HfZrTi6O16 (Pmmm)

HfZrTi6O16 was modelled from HfTi3O8 (Immm; itself made from TiO2 by substitution) by replacing 50% of the Hf by Zr in an ordered pattern.

Structure relaxed by r2SCAN in the program VASP. Also run on that structure: the hybrid HSEsol (VASP). Relaxed separately: PBEsol (GPAW).

Computing times, on virtual CPUs of a shared Intel Xeon server
Method | k-points | One run
r2SCAN (VASP) | 4×3×3 | not given
r2SCAN (GPAW) | 4×3×3 | 30 min on 8 CPUs
PBEsol (GPAW) | 4×3×3 | 5.9 min on 8 CPUs
TPSS (VASP) | 4×3×3 | not given
HSEsol (VASP) | 2×2×2 | not given
One run is the wall time to compute the 24-atom cell from scratch, at fixed geometry with those k-points, plus any analysis of its bands, orbitals and charges, which differs between methods.

A machine-learned potential finds that this structure, once disturbed, distorts and gains at least 6 meV per atom.

Orthorhombic, Pmmm (No. 47), with a = 6.069 Å, b = 6.564 Å, c = 6.622 Å
O 4z (0.266, 0.200, 1/2), 4y (0.237, 0.301, 0), 2r (0, 1/2, 0.308), 2s (1/2, 0, 0.192), 2q (0, 0, 0.187), 2t (1/2, 1/2, 0.310)
Ti 1e (0, 1/2, 0), 1d (1/2, 0, 1/2), 2i (0.250, 0, 0), 2l (0.251, 1/2, 1/2)
Zr 1c (0, 0, 1/2)
Hf 1f (1/2, 1/2, 0)

Hf has 6 O at 2.06 Å; Zr has 6 O at 2.07 to 2.08 Å; Ti has 6 O at 1.94 to 2.04 Å.

Property | r2SCAN | HSEsol | PBEsol
Band gap (eV) | 2.36 | 3.42 | 1.99
Formation energy (eV/atom) | −3.455 | n/a | −3.171
Volume per atom (Å³) | 10.99 | n/a | 10.93
Harmonic-mean electron mass (m_e) | n/a | n/a | 0.981
Harmonic-mean hole mass (m_e) | 2.18 | n/a | 2.34

In r2SCAN the gap is nearly direct in this ordered cell; the valence edge is mainly O p; the conduction edge is mainly Ti d. The tight-binding model GFN1-xTB disagrees on the harmonic-mean hole mass, giving 0.83 m_e.

At 0 K, the machine-learned potential MACE-MPA-0 finds it unstable, with imaginary vibration at the zone centre (down to 138i cm⁻¹).